Computed properties of MgZnSiS4 (Imma)

This crystal was modelled from MgZnGeS4 (Imma; itself made from MgAl2O4 by substitution) by replacing Ge by Si.

How was it computed?
Structure relaxed by r2SCAN in our DFT code. Also run on that structure: the hybrid HSE06+D3(BJ) (VASP). Relaxed separately: PBEsol (our DFT code).

Computing times, on virtual CPUs of a shared Intel Xeon (Granite Rapids) server
Method | k-points | One run
r2SCAN (our DFT code) | 5×5×5 | 81 s on 2 CPUs
PBEsol (our DFT code) | 5×5×5 | 1.7 min on 1 CPU
HSE06+D3(BJ) (VASP) | 3×3×3 | not given
One run is the wall time to compute the 14-atom cell from scratch, at fixed geometry with those k-points, plus any analysis of its bands, orbitals and charges, which differs between methods.

The formation energy's elemental references include the S8 molecule.

What does the calculation predict?
Property | r2SCAN | HSE06+D3(BJ) | PBEsol
Band gap (eV) | 0.74 | 1.37 | 0.38
Formation energy (eV/atom) | −0.878 | n/a | −0.780
Volume per atom (Å³) | 18.80 | n/a | 18.53
Bulk modulus (GPa) | n/a | n/a | 80
Harmonic-mean electron mass (m_e) | 0.467 | n/a | 0.516
Harmonic-mean hole mass (m_e) | 1.09 | n/a | 1.04

In r2SCAN the gap is indirect; the valence edge is mainly S p; the conduction edge is mainly S p and Si s.

What is known of its stability?
At 0 K, r2SCAN finds no imaginary vibration at the zone centre.

Where are the atoms?
The crystal is orthorhombic (Imma). Its primitive cell in POSCAR format:
MgZnSiS4
1.0
-3.5565 3.597 5.1428
3.5565 -3.597 5.1428
3.5565 3.597 -5.1428
Mg S Zn Si
2 8 2 2
Direct
0.6424 0.3924 0.25
0.3576 0.6076 0.75
0.2207 0.7401 0.0193
0.7793 0.7986 0.5193
0.2222 0.2492 0.973
0.7762 0.2492 0.527
0.7778 0.7508 0.027
0.2238 0.7508 0.473
0.7793 0.2599 0.9807
0.2207 0.2014 0.4807
0 0 0
0.5 0 0.5
0 0.5 0
0 0 0.5